Relaxed structures: SiGe

One point defect at a time was put into SiGe: Si vacancy (site 4 of 6); Ge vacancy (site 6 of 6). The perfect cell has 24 atoms. Its lattice was held, and the atoms relaxed.

SiGe (P1), relaxed in PBEsol (GPAW):
24
Lattice="0.0058 -6.8031 3.9321 -0.0058 6.8031 3.9321 -9.6195 -3.4045 -1.9661" pbc="T T T"
Si -7.976 -4.541 0
Ge -8.832 -2.307 -0.001
Ge -8.013 -7.937 1.965
Ge -8.824 -5.636 1.967
Si -4.821 -3.437 1.966
Ge -2.402 -3.411 1.966
Ge -8.019 -1.134 1.965
Ge -5.576 -1.137 1.966
Si -1.605 1.124 1.966
Ge -8.83 1.167 1.967
Si -4.827 3.366 1.966
Ge -2.408 3.392 1.966
Si -4.816 -6.77 3.933
Ge -2.415 -6.794 3.932
Si -7.976 -4.541 3.933
Si -5.609 -4.535 3.932
Ge -8.832 -2.307 3.931
Si -1.615 -2.259 3.932
Si -4.821 0.033 3.933
Ge -2.421 0.009 3.932
Si -5.615 2.268 3.932
Si -1.621 4.545 3.932
Ge -5.576 -1.137 5.899
Si -1.605 1.124 5.898

A neutral Si vacancy (site 4 of 6) in SiGe (P1), 24-atom cell, spin-polarized, relaxed in PBEsol (GPAW):
23
Lattice="0.0058 -6.8031 3.9321 -0.0058 6.8031 3.9321 -9.6195 -3.4045 -1.9661" pbc="T T T"
Ge -8.68 -2.626 0.004
Si -4.866 -3.425 1.929
Ge -2.418 -3.403 1.949
Ge -8.026 -1.143 1.911
Ge -8.025 -7.963 2.021
Ge -8.827 -5.62 1.973
Ge -5.582 -1.117 1.971
Si -1.507 1.079 1.967
Ge -8.773 1.215 2.014
Si -4.854 3.362 1.982
Ge -2.367 3.354 1.989
Si -4.82 -6.759 3.93
Ge -2.411 -6.785 3.935
Si -7.973 -4.502 3.938
Si -5.6 -4.515 3.919
Ge -8.821 -2.261 3.924
Si -1.645 -2.246 3.938
Ge -2.453 0.04 3.924
Si -4.893 0.106 3.926
Si -5.773 2.32 3.913
Si -1.586 4.562 3.939
Ge -5.573 -1.123 5.884
Si -1.607 1.134 5.895

A neutral Ge vacancy (site 6 of 6) in SiGe (P1), 24-atom cell, relaxed in PBEsol (GPAW):
23
Lattice="0.0058 -6.8031 3.9321 -0.0058 6.8031 3.9321 -9.6195 -3.4045 -1.9661" pbc="T T T"
Si -7.935 -4.526 0.01
Si -4.864 0.008 0.042
Ge -2.389 0.003 0.056
Ge -8.668 -2.219 0.193
Ge -8.805 -5.655 1.949
Si -4.885 -3.377 1.943
Ge -5.954 -1.151 1.903
Ge -7.989 -7.96 1.992
Ge -2.435 -3.385 1.961
Si -1.501 1.141 2.015
Ge -8.76 1.161 1.964
Si -4.82 3.366 1.957
Ge -2.39 3.384 1.968
Si -4.905 -0.018 3.83
Si -7.943 -4.553 3.906
Si -5.576 -4.535 3.906
Ge -8.823 -2.305 3.9
Si -1.605 -2.263 3.93
Ge -2.46 -0.011 3.901
Si -5.584 2.247 3.924
Si -1.57 4.528 3.933
Ge -5.536 -1.119 5.876
Si -1.65 1.122 5.889
